Crystal record: Sr3VAsO8 (R3m)

This crystal was modelled from Sr3V2O8 (R-3m) by replacing 50% of the V by As in an ordered pattern.

Method
We optimised the atoms and lattice with plane-wave r2SCAN in our DFT code, keeping the symmetry. We then ran the hybrid HSE06 (VASP) on the result. For comparison we relaxed it with PBEsol (our DFT code).

Computing times, on virtual CPUs of a shared AMD EPYC server
Method | k-points | One run
r2SCAN (our DFT code) | 5×5×5 | 59 s on 1 CPU
PBEsol (our DFT code) | 5×5×5 | 35 s on 1 CPU
r2SCAN+D3(BJ)-ATM (our DFT code) | 5×5×5 | 91 s on 1 CPU
mTASK (VASP) | 5×5×5 | not given
HSE06 (VASP) | 3×3×3 | not given
PBE0 (VASP) | 3×3×3 | not given
HSE06+BSE (VASP) | 5×5×5 | not given
One run is the wall time to compute the 13-atom cell from scratch, at fixed geometry with those k-points, plus any analysis of its bands, orbitals and charges, which differs between methods. The time of a method with +BSE in its name includes its semilocal bands and screening, but not the run whose gap it borrows.

Structure
The crystal is trigonal (R3m). Its primitive cell in fractional coordinates:
a, b, c = 5.599, 5.599, 7.436 Å; α, β, γ = 112.12°, 112.12°, 60°
O 0.3228 0.3228 0.9683
O 0.6782 0.6782 0.0345
O 0.7311 0.2331 0.6953
O 0.2694 0.7639 0.3027
O 0.7311 0.7311 0.6953
O 0.2694 0.2694 0.3027
O 0.2331 0.7311 0.6953
O 0.7639 0.2694 0.3027
As 0.4064 0.4064 0.2191
V 0.594 0.594 0.7821
Sr 0.9994 0.9994 0.9983
Sr 0.2032 0.2032 0.6097
Sr 0.798 0.798 0.3939

V has 4 O at 1.69 to 1.71 Å; As has 4 O at 1.68 to 1.69 Å.

Properties
Band gap (eV): r2SCAN gives 4.34, HSE06 gives 5.61, PBEsol gives 3.91
Formation energy (eV/atom): r2SCAN gives −2.826, PBEsol gives −2.648
Volume per atom (Å³): r2SCAN gives 13.99, PBEsol gives 13.78
Mean electronic permittivity: r2SCAN gives 3.37, PBEsol gives 3.68

In r2SCAN the valence edge is mainly O p; the conduction edge is mainly V d. Excitons were added by the Bethe-Salpeter equation (HSE06+BSE, in VASP), on PBEsol bands moved rigidly to the gap of HSE06. In tests, such excitons' binding energies lay up to 35% above those of published calculations. The ions are held still. In a polar crystal their screening weakens the real binding, at times severalfold if it is well under 1 eV. The equation's k-mesh and limited bands can put its refractive index 5% off, or 10% near the absorption edge. HSE06's gap is often 1 to 3 eV too narrow in a wide-gap crystal, and about 1 eV in a thin film, which puts the excitons too low by as much, and an index up to 15% too high. In HSE06+BSE, the lowest direct exciton's binding energy is 2.15 eV, the lowest bright exciton's energy is 3.97 eV and the mean refractive index at 589 nm is 1.93. The binding energy counts from the smallest direct gap, and that exciton is dark or weak.

Stability
At 0 K, r2SCAN finds it unstable, with imaginary vibration at the zone centre (down to 56i cm⁻¹).